Monoclinic Hg3Sb2S2Cl8 from first principles

Hg3Sb2S2Cl8 was derived from Hg3Bi2S2Cl8 (C2/m) by replacing Bi by Sb.

We optimised the atoms and lattice with plane-wave r2SCAN+D3(BJ) in our DFT code, keeping the symmetry. We then ran the hybrid r2SCAN0+D4 (our DFT code) on the result. For comparison we relaxed it with rVV10 (our DFT code).

Computing times, on virtual CPUs of a shared Intel Xeon (Granite Rapids) server
Method | k-points | One run
r2SCAN+D3(BJ) (our DFT code) | 4×4×3 | 1.8 min on 2 CPUs
rVV10 (our DFT code) | 4×4×3 | 2.5 min on 1 CPU
SCAN (VASP) | 4×4×3 | not given
r2SCAN0+D4 (our DFT code) | 2×2×2 | 1.7 min on 8 CPUs
One run is the wall time to compute the 15-atom cell from scratch, at fixed geometry with those k-points, plus any analysis of its bands, orbitals and charges, which differs between methods.

Spin-orbit coupling is left out of the properties listed below, though the crystal holds Hg. The formation energy's elemental references include the S8 molecule.

The crystal is monoclinic (C2/m). Its primitive cell in POSCAR format:
Hg3Sb2S2Cl8
1.0
6.4854 -3.7162 0.1081
6.4854 3.7162 0.1081
-4.0104 0 8.2069
S Cl Hg Sb
2 8 3 2
Direct
0.6268 0.6268 0.8712
0.3732 0.3732 0.1288
0.7589 0.2411 0.5
0.2411 0.7589 0.5
0.4426 0.9245 0.2805
0.9245 0.4426 0.2805
0.5574 0.0755 0.7195
0.0755 0.5574 0.7195
0.9505 0.9505 0.1541
0.0495 0.0495 0.8459
0.5 0 0
0 0.5 0
0.5 0.5 0
0.119 0.119 0.4137
0.881 0.881 0.5863

Property | Method and value
Band gap (eV) | r2SCAN+D3(BJ) gives 3.10, r2SCAN0+D4 gives 4.65, rVV10 gives 2.62
Formation energy (eV/atom) | r2SCAN+D3(BJ) gives −0.851, rVV10 gives −0.814
Volume per atom (Å³) | r2SCAN+D3(BJ) gives 26.59, rVV10 gives 27.09
Bulk modulus (GPa) | r2SCAN+D3(BJ) gives 25, rVV10 gives 28
Harmonic-mean electron mass (m_e) | rVV10 gives 1.631

In r2SCAN+D3(BJ) the valence edge is mainly Cl p; the conduction edge is mainly Hg s, S p and Sb p.

At 0 K, rVV10 finds no imaginary vibration at the zone centre.